Relaxed structures: La3Ru8B6

Shear strain was applied to La3Ru8B6 between [100] and [001]. The strain is the decrease of the right angle between them, in hundredths of a radian. Indices refer to the conventional cell of the ordered crystal (Fmmm). Only the atoms relaxed in the strained cells.

La3Ru8B6 (Fmmm), relaxed in r2SCAN (VASP):
{"group": "Fmmm", "cell": {"a": 5.56, "b": 9.784, "c": 17.56}, "sites": [["B", "8h", 0, 0.1697, 0.5], ["B", "16m", 0, 0.1644, 0.3289], ["La", "4a", 0, 0, 0], ["La", "8i", 0, 0, 0.1811], ["Ru", "8f", 0.25, 0.25, 0.25], ["Ru", "8i", 0, 0, 0.4135], ["Ru", "16j", 0.25, 0.25, 0.0859]]}

La3Ru8B6 (Fmmm), relaxed in PBE (GPAW):
{"group": "Fmmm", "cell": {"a": 5.57, "b": 9.835, "c": 17.589}, "sites": [["B", "8h", 0, 0.1692, 0.5], ["B", "16m", 0, 0.1631, 0.3288], ["La", "4a", 0, 0, 0], ["La", "8i", 0, 0, 0.1819], ["Ru", "8f", 0.25, 0.25, 0.25], ["Ru", "8i", 0, 0, 0.4137], ["Ru", "16j", 0.25, 0.25, 0.086]]}

La3Ru8B6 (Fmmm), +1.8% shear strain between [100] and [001], relaxed in r2SCAN (VASP):
{"group": "C2/m", "cell": {"a": 5.56, "b": 9.784, "c": 9.162, "beta": 106.63}, "sites": [["B", "4g", 0, 0.3303, 0], ["B", "8j", 0.1684, 0.3354, 0.342], ["La", "2a", 0, 0, 0], ["La", "4i", 0.1906, 0, 0.3621], ["Ru", "4h", 0, 0.2478, 0.5], ["Ru", "4i", 0.093, 0.5, 0.1726], ["Ru", "8j", 0.1645, 0.2476, 0.8283]]}

La3Ru8B6 (Fmmm), +1.8% shear strain between [100] and [001], relaxed in PBE (GPAW):
{"group": "C2/m", "cell": {"a": 5.57, "b": 9.835, "c": 9.177, "beta": 106.63}, "sites": [["B", "4g", 0, 0.3309, 0], ["B", "8j", 0.1687, 0.3368, 0.3424], ["La", "2a", 0, 0, 0], ["La", "4i", 0.1895, 0, 0.3637], ["Ru", "4h", 0, 0.2477, 0.5], ["Ru", "4i", 0.0911, 0.5, 0.1725], ["Ru", "8j", 0.1644, 0.2483, 0.828]]}

La3Ru8B6 (Fmmm), +3.6% shear strain between [100] and [001], relaxed in r2SCAN (VASP):
{"group": "C2/m", "cell": {"a": 5.56, "b": 9.784, "c": 9.115, "beta": 105.68}, "sites": [["B", "4g", 0, 0.3305, 0], ["B", "8j", 0.1672, 0.3354, 0.3421], ["La", "2a", 0, 0, 0], ["La", "4i", 0.1939, 0, 0.3621], ["Ru", "4h", 0, 0.2461, 0.5], ["Ru", "4i", 0.0937, 0.5, 0.1725], ["Ru", "8j", 0.1651, 0.2473, 0.8284]]}

La3Ru8B6 (Fmmm), +3.6% shear strain between [100] and [001], relaxed in PBE (GPAW):
{"group": "C2/m", "cell": {"a": 5.57, "b": 9.835, "c": 9.13, "beta": 105.69}, "sites": [["B", "4g", 0, 0.331, 0], ["B", "8j", 0.1672, 0.3368, 0.3424], ["La", "2a", 0, 0, 0], ["La", "4i", 0.1934, 0, 0.3637], ["Ru", "4h", 0, 0.2459, 0.5], ["Ru", "4i", 0.0925, 0.5, 0.1724], ["Ru", "8j", 0.1652, 0.248, 0.828]]}

La3Ru8B6 (Fmmm), +5.4% shear strain between [100] and [001], relaxed in r2SCAN (VASP):
{"group": "C2/m", "cell": {"a": 5.561, "b": 9.784, "c": 9.068, "beta": 104.74}, "sites": [["B", "4g", 0, 0.3307, 0], ["B", "8j", 0.1663, 0.3356, 0.3422], ["La", "2a", 0, 0, 0], ["La", "4i", 0.1964, 0, 0.3619], ["Ru", "4h", 0, 0.2445, 0.5], ["Ru", "4i", 0.0939, 0.5, 0.1725], ["Ru", "8j", 0.1657, 0.2471, 0.8284]]}

La3Ru8B6 (Fmmm), +5.4% shear strain between [100] and [001], relaxed in PBE (GPAW):
{"group": "C2/m", "cell": {"a": 5.572, "b": 9.835, "c": 9.084, "beta": 104.74}, "sites": [["B", "4g", 0, 0.3313, 0], ["B", "8j", 0.1665, 0.337, 0.3426], ["La", "2a", 0, 0, 0], ["La", "4i", 0.1955, 0, 0.3636], ["Ru", "4h", 0, 0.2445, 0.5], ["Ru", "4i", 0.0923, 0.5, 0.1725], ["Ru", "8j", 0.1657, 0.2479, 0.8281]]}
